Relaxed structures: HfO2

Films of HfO2 with (001) faces were cut to different thicknesses. Each has the bulk's composition, and bare surfaces. The in-plane lattice was held at the bulk's, and all atoms relaxed.

The (001) surface of HfO2 (P42/mnm), 4.8 Å film, relaxed in PBEsol (VASP):
9
Lattice="4.8108 0 0 0 4.8108 0 0 0 16.1982" pbc="T T F"
Hf 0 0 6.63
O 1.396 1.396 6.566
O 3.415 3.415 6.566
O 3.889 0.921 8.099
Hf 2.405 2.405 8.099
O 0.921 3.889 8.099
Hf 0 0 9.568
O 1.396 1.396 9.632
O 3.415 3.415 9.632
